Hexagonal Nb5MoN6 from first principles

The starting structure is that of NbN (P6_3/mmc), with 1/6 of the Nb replaced by Mo in one ordered arrangement.

The geometry is from LDA (VASP, 520 eV cutoff) under symmetry constraints. Values from the machine-learned potential PET-MAD-S 1.6 follow a separate relaxation.

Computing times, on virtual CPUs of a shared server
Method | k-points | One run
LDA (VASP) | 12×12×2 | 2.6 min on 2 CPUs
r2SCAN (VASP) | 12×12×2 | 6.9 min on 4 CPUs
PET-MAD-S 1.6 | n/a | under 1 s on 1 CPU
One run is the wall time to compute the 12-atom cell from scratch, at fixed geometry with those k-points, plus any analysis of its bands, orbitals and charges, which differs between methods.

The density of states is a broadened average over interpolated bands, and can be 20% or more from the value at the Fermi level itself.

data_Nb5MoN6
_symmetry_space_group_name_H-M 'P-6m2'
_symmetry_Int_Tables_number 187
_cell_length_a 2.935
_cell_length_b 2.935
_cell_length_c 16.377
_cell_angle_alpha 90
_cell_angle_beta 90
_cell_angle_gamma 120
loop_
_atom_site_label
_atom_site_fract_x
_atom_site_fract_y
_atom_site_fract_z
N1 0 0 0.0804
N2 0 0 0.2483
N3 0 0 0.4161
Nb1 0.3333 0.6667 0.1652
Nb2 0.6667 0.3333 0.3326
Nb3 0.3333 0.6667 0.5
Mo1 0.6667 0.3333 0

Property | LDA | PET-MAD-S 1.6
Formation energy (eV/atom) | −1.401 | −1.141
Bulk modulus (GPa) | n/a | 246
Density of states within 0.4 eV of E_F (states/eV per atom) | 0.29 | n/a

At 0 K, LDA finds no imaginary vibration at the zone centre, though PET-MAD-S 1.6 finds it unstable, with imaginary vibration in a supercell of 48 atoms (down to 61i cm⁻¹).